Relaxed structures: Sc3C2

In Sc3C2, one Sc atom in 18 was replaced by Ti, Lu or Hf. All runs used one cell of 30 atoms, in which the atoms and the lattice relaxed.

Sc3C2 (R-3c), relaxed in PBEsol:
{"group": "R-3c", "cell": {"a": 5.684, "c": 15.934}, "sites": [["C", "12c", 0, 0, 0.1542], ["Sc", "18e", 0, 0.3096, 0.75]]}

Sc3C2 (R-3c), relaxed in HISS:
{"group": "R-3c", "cell": {"a": 5.703, "c": 16.089}, "sites": [["C", "12c", 0, 0, 0.1542], ["Sc", "18e", 0, 0.3098, 0.25]]}

Sc3C2 (R-3c), relaxed in HSE06:
{"group": "R-3c", "cell": {"a": 5.714, "c": 16.084}, "sites": [["C", "12c", 0, 0, 0.1542], ["Sc", "18e", 0, 0.3097, 0.25]]}

Ti substituting for Sc in Sc3C2 (R-3c), 1 in 18, relaxed in r2SCAN:
{"group": "C2", "cell": {"a": 9.888, "b": 5.683, "c": 16.059, "beta": 90.62}, "sites": [["C", "4c", 0.0014, 0.6676, 0.5966], ["C", "4c", 0.0061, 0.675, 0.9084], ["C", "4c", 0.153, 0.1524, 0.0663], ["C", "4c", 0.1614, 0.1676, 0.2604], ["C", "4c", 0.1683, 0.1685, 0.5705], ["C", "4c", 0.1708, 0.1677, 0.7628], ["Sc", "2b", 0, 0.3582, 0.5], ["Sc", "4c", 0.003, 0.3208, 0.1636], ["Sc", "4c", 0.0147, 0.0128, 0.6679], ["Sc", "4c", 0.1549, 0.8228, 0.4999], ["Sc", "4c", 0.1581, 0.5099, 0.0007], ["Sc", "4c", 0.1598, 0.8555, 0.1657], ["Sc", "4c", 0.1693, 0.4785, 0.668], ["Sc", "4c", 0.1754, 0.5127, 0.3319], ["Sc", "4c", 0.185, 0.8253, 0.8367], ["Ti", "2a", 0, 0.9679, 0]]}

Ti substituting for Sc in Sc3C2 (R-3c), 1 in 18, relaxed in PBEsol:
{"group": "C2", "cell": {"a": 9.816, "b": 5.641, "c": 15.881, "beta": 90.62}, "sites": [["C", "4c", 0.0014, 0.6675, 0.5964], ["C", "4c", 0.006, 0.6753, 0.9087], ["C", "4c", 0.1534, 0.1528, 0.0664], ["C", "4c", 0.1614, 0.1677, 0.2598], ["C", "4c", 0.1682, 0.1684, 0.5711], ["C", "4c", 0.1707, 0.1675, 0.763], ["Sc", "2b", 0, 0.3577, 0.5], ["Sc", "4c", 0.0031, 0.3209, 0.1633], ["Sc", "4c", 0.0145, 0.0131, 0.6679], ["Sc", "4c", 0.1551, 0.8228, 0.5], ["Sc", "4c", 0.1585, 0.5104, 0.0009], ["Sc", "4c", 0.1599, 0.8556, 0.1657], ["Sc", "4c", 0.1695, 0.4788, 0.668], ["Sc", "4c", 0.1755, 0.5124, 0.3319], ["Sc", "4c", 0.1851, 0.8247, 0.837], ["Ti", "2a", 0, 0.9662, 0]]}

Ti substituting for Sc in Sc3C2 (R-3c), 1 in 18, relaxed in HISS (doubtful: the cells may differ in a second way, such as a distortion that only some of them made, so their differences needn't come from the stated change):
{"group": "C2", "cell": {"a": 9.83, "b": 5.651, "c": 16.099, "beta": 90.64}, "sites": [["C", "4c", 0.0014, 0.667, 0.5937], ["C", "4c", 0.0071, 0.6764, 0.9106], ["C", "4c", 0.1518, 0.1527, 0.0719], ["C", "4c", 0.1617, 0.1661, 0.2692], ["C", "4c", 0.1682, 0.1675, 0.5662], ["C", "4c", 0.1706, 0.1678, 0.7597], ["Sc", "2b", 0, 0.3626, 0.5], ["Sc", "4c", 0.0001, 0.3251, 0.1634], ["Sc", "4c", 0.0183, 0.0027, 0.6702], ["Sc", "4c", 0.1522, 0.8192, 0.5], ["Sc", "4c", 0.1572, 0.8512, 0.1659], ["Sc", "4c", 0.1601, 0.5072, 0.0005], ["Sc", "4c", 0.1625, 0.4776, 0.6706], ["Sc", "4c", 0.1722, 0.5225, 0.3294], ["Sc", "4c", 0.1815, 0.8268, 0.8369], ["Ti", "2a", 0, 0.9775, 0]]}

Ti substituting for Sc in Sc3C2 (R-3c), 1 in 18, relaxed in HSE06 (doubtful: the cells may differ in a second way, such as a distortion that only some of them made, so their differences needn't come from the stated change):
{"group": "C2", "cell": {"a": 9.857, "b": 5.662, "c": 16.076, "beta": 90.61}, "sites": [["C", "4c", 0.0012, 0.6669, 0.5945], ["C", "4c", 0.0067, 0.677, 0.91], ["C", "4c", 0.1524, 0.1534, 0.0708], ["C", "4c", 0.1618, 0.166, 0.2668], ["C", "4c", 0.1683, 0.1676, 0.5672], ["C", "4c", 0.1702, 0.1679, 0.7599], ["Sc", "2b", 0, 0.3614, 0.5], ["Sc", "4c", 0.0007, 0.3238, 0.1631], ["Sc", "4c", 0.017, 0.006, 0.6696], ["Sc", "4c", 0.1528, 0.8198, 0.5], ["Sc", "4c", 0.1586, 0.8517, 0.1655], ["Sc", "4c", 0.1603, 0.5081, 0.0005], ["Sc", "4c", 0.1646, 0.4774, 0.6699], ["Sc", "4c", 0.1737, 0.5192, 0.3301], ["Sc", "4c", 0.1827, 0.8268, 0.8372], ["Ti", "2a", 0, 0.9758, 0]]}

Lu substituting for Sc in Sc3C2 (R-3c), 1 in 18, relaxed in r2SCAN:
{"group": "C2", "cell": {"a": 9.94, "b": 5.744, "c": 16.164, "beta": 90.43}, "sites": [["C", "4c", 0.0012, 0.3337, 0.5956], ["C", "4c", 0.0039, 0.3352, 0.9011], ["C", "4c", 0.1637, 0.8331, 0.2425], ["C", "4c", 0.1658, 0.8338, 0.4336], ["C", "4c", 0.1697, 0.8338, 0.7315], ["C", "4c", 0.1732, 0.8287, 0.9234], ["Lu", "2a", 0, 0.0142, 0], ["Sc", "2b", 0, 0.6397, 0.5], ["Sc", "4c", 0.0114, 0.9891, 0.3335], ["Sc", "4c", 0.0138, 0.6801, 0.8327], ["Sc", "4c", 0.153, 0.1808, 0.5], ["Sc", "4c", 0.1571, 0.492, 0.9998], ["Sc", "4c", 0.1637, 0.5264, 0.3336], ["Sc", "4c", 0.174, 0.1462, 0.8336], ["Sc", "4c", 0.1749, 0.1741, 0.1669], ["Sc", "4c", 0.1811, 0.4859, 0.6664]]}

Lu substituting for Sc in Sc3C2 (R-3c), 1 in 18, relaxed in PBEsol:
{"group": "C2", "cell": {"a": 9.865, "b": 5.7, "c": 15.984, "beta": 90.42}, "sites": [["C", "4c", 0.0011, 0.3338, 0.5955], ["C", "4c", 0.0033, 0.3355, 0.9022], ["C", "4c", 0.1637, 0.8332, 0.2394], ["C", "4c", 0.1658, 0.8341, 0.4302], ["C", "4c", 0.1697, 0.8341, 0.7356], ["C", "4c", 0.1732, 0.8279, 0.9261], ["Lu", "2a", 0, 0.017, 0], ["Sc", "2b", 0, 0.6429, 0.5], ["Sc", "4c", 0.0101, 0.9887, 0.3339], ["Sc", "4c", 0.0157, 0.6781, 0.8317], ["Sc", "4c", 0.1545, 0.1795, 0.5], ["Sc", "4c", 0.1546, 0.4896, 0.0002], ["Sc", "4c", 0.1647, 0.5249, 0.3341], ["Sc", "4c", 0.1717, 0.1442, 0.8325], ["Sc", "4c", 0.1749, 0.178, 0.1681], ["Sc", "4c", 0.1806, 0.4884, 0.666]]}

Lu substituting for Sc in Sc3C2 (R-3c), 1 in 18, relaxed in HISS (doubtful: the cells may differ in a second way, such as a distortion that only some of them made, so their differences needn't come from the stated change):
{"group": "C2", "cell": {"a": 9.911, "b": 5.727, "c": 16.153, "beta": 90.51}, "sites": [["C", "4c", 0.0014, 0.3335, 0.5948], ["C", "4c", 0.0052, 0.336, 0.9001], ["C", "4c", 0.1632, 0.8329, 0.2454], ["C", "4c", 0.1657, 0.8336, 0.4363], ["C", "4c", 0.17, 0.8334, 0.7264], ["C", "4c", 0.1747, 0.8286, 0.9198], ["Lu", "2a", 0, 0.0111, 0], ["Sc", "2b", 0, 0.6372, 0.5], ["Sc", "4c", 0.0124, 0.6821, 0.8338], ["Sc", "4c", 0.0125, 0.9907, 0.3332], ["Sc", "4c", 0.1518, 0.1817, 0.5], ["Sc", "4c", 0.1593, 0.4944, 0.9994], ["Sc", "4c", 0.1619, 0.5276, 0.3334], ["Sc", "4c", 0.174, 0.1701, 0.1659], ["Sc", "4c", 0.1772, 0.1487, 0.8351], ["Sc", "4c", 0.1813, 0.4826, 0.6667]]}

Lu substituting for Sc in Sc3C2 (R-3c), 1 in 18, relaxed in HSE06 (doubtful: the cells may differ in a second way, such as a distortion that only some of them made, so their differences needn't come from the stated change):
{"group": "C2", "cell": {"a": 9.925, "b": 5.736, "c": 16.163, "beta": 90.51}, "sites": [["C", "4c", 0.0014, 0.3335, 0.595], ["C", "4c", 0.0051, 0.336, 0.9001], ["C", "4c", 0.1632, 0.8329, 0.2449], ["C", "4c", 0.1657, 0.8336, 0.4354], ["C", "4c", 0.1701, 0.8335, 0.7281], ["C", "4c", 0.1747, 0.8285, 0.9205], ["Lu", "2a", 0, 0.0112, 0], ["Sc", "2b", 0, 0.6382, 0.5], ["Sc", "4c", 0.0118, 0.99, 0.3334], ["Sc", "4c", 0.0128, 0.6816, 0.8335], ["Sc", "4c", 0.1523, 0.1813, 0.5], ["Sc", "4c", 0.159, 0.4942, 0.9994], ["Sc", "4c", 0.1626, 0.5271, 0.3336], ["Sc", "4c", 0.174, 0.1708, 0.1662], ["Sc", "4c", 0.1767, 0.1484, 0.8347], ["Sc", "4c", 0.1814, 0.484, 0.6665]]}

Hf substituting for Sc in Sc3C2 (R-3c), 1 in 18, relaxed in r2SCAN:
{"group": "C2", "cell": {"a": 9.908, "b": 5.711, "c": 16.142, "beta": 90.14}, "sites": [["C", "4c", 0.0002, 0.667, 0.5954], ["C", "4c", 0.0016, 0.6715, 0.9061], ["C", "4c", 0.1616, 0.1606, 0.0746], ["C", "4c", 0.1652, 0.1665, 0.2671], ["C", "4c", 0.1672, 0.1674, 0.5667], ["C", "4c", 0.1676, 0.1676, 0.7581], ["Hf", "2a", 0, 0.9798, 0], ["Sc", "2b", 0, 0.3611, 0.5], ["Sc", "4c", 0.0063, 0.321, 0.1653], ["Sc", "4c", 0.0142, 0.0104, 0.6675], ["Sc", "4c", 0.1531, 0.8202, 0.5], ["Sc", "4c", 0.1591, 0.5051, 0.0001], ["Sc", "4c", 0.1655, 0.4756, 0.6675], ["Sc", "4c", 0.1666, 0.8533, 0.1668], ["Sc", "4c", 0.1778, 0.5153, 0.3323], ["Sc", "4c", 0.1799, 0.8281, 0.836]]}

Hf substituting for Sc in Sc3C2 (R-3c), 1 in 18, relaxed in PBEsol:
{"group": "C2", "cell": {"a": 9.832, "b": 5.669, "c": 15.974, "beta": 90.09}, "sites": [["C", "4c", 0.0001, 0.6671, 0.5958], ["C", "4c", 0.0013, 0.671, 0.9062], ["C", "4c", 0.1624, 0.161, 0.073], ["C", "4c", 0.1655, 0.1669, 0.2636], ["C", "4c", 0.167, 0.1674, 0.5689], ["C", "4c", 0.1673, 0.1675, 0.7593], ["Hf", "2a", 0, 0.978, 0], ["Sc", "2b", 0, 0.3589, 0.5], ["Sc", "4c", 0.0077, 0.3213, 0.1658], ["Sc", "4c", 0.0127, 0.0125, 0.667], ["Sc", "4c", 0.1542, 0.8212, 0.5], ["Sc", "4c", 0.1582, 0.5058, 0], ["Sc", "4c", 0.1666, 0.8542, 0.167], ["Sc", "4c", 0.1669, 0.4765, 0.6669], ["Sc", "4c", 0.1784, 0.5125, 0.3329], ["Sc", "4c", 0.1799, 0.8266, 0.8355]]}

Hf substituting for Sc in Sc3C2 (R-3c), 1 in 18, relaxed in HISS (doubtful: the cells may differ in a second way, such as a distortion that only some of them made, so their differences needn't come from the stated change):
{"group": "C2", "cell": {"a": 9.857, "b": 5.678, "c": 16.191, "beta": 90.15}, "sites": [["C", "4c", 0.0002, 0.6666, 0.5933], ["C", "4c", 0.0013, 0.6722, 0.9079], ["C", "4c", 0.1623, 0.1611, 0.0779], ["C", "4c", 0.1652, 0.1657, 0.2726], ["C", "4c", 0.1671, 0.1669, 0.5648], ["C", "4c", 0.1674, 0.1674, 0.757], ["Hf", "2a", 0, 0.9839, 0], ["Sc", "2b", 0, 0.3625, 0.5], ["Sc", "4c", 0.0048, 0.3242, 0.1653], ["Sc", "4c", 0.0162, 0.0028, 0.6689], ["Sc", "4c", 0.152, 0.8186, 0.5], ["Sc", "4c", 0.1599, 0.5047, 0.9999], ["Sc", "4c", 0.1609, 0.4758, 0.669], ["Sc", "4c", 0.1654, 0.8504, 0.1669], ["Sc", "4c", 0.1751, 0.5215, 0.3309], ["Sc", "4c", 0.1773, 0.8288, 0.8356]]}

Hf substituting for Sc in Sc3C2 (R-3c), 1 in 18, relaxed in HSE06 (doubtful: the cells may differ in a second way, such as a distortion that only some of them made, so their differences needn't come from the stated change):
{"group": "C2", "cell": {"a": 9.891, "b": 5.699, "c": 16.137, "beta": 90.11}, "sites": [["C", "4c", 0.0001, 0.6668, 0.5947], ["C", "4c", 0.0011, 0.6715, 0.9063], ["C", "4c", 0.1627, 0.1614, 0.077], ["C", "4c", 0.1655, 0.1659, 0.2701], ["C", "4c", 0.1671, 0.1671, 0.5653], ["C", "4c", 0.1673, 0.1676, 0.7567], ["Hf", "2a", 0, 0.9838, 0], ["Sc", "2b", 0, 0.3619, 0.5], ["Sc", "4c", 0.0054, 0.3207, 0.1646], ["Sc", "4c", 0.0148, 0.0081, 0.668], ["Sc", "4c", 0.1525, 0.8193, 0.5], ["Sc", "4c", 0.1599, 0.5045, 0.0001], ["Sc", "4c", 0.1639, 0.4751, 0.668], ["Sc", "4c", 0.1676, 0.8516, 0.1661], ["Sc", "4c", 0.1773, 0.5174, 0.3319], ["Sc", "4c", 0.1788, 0.8301, 0.8365]]}
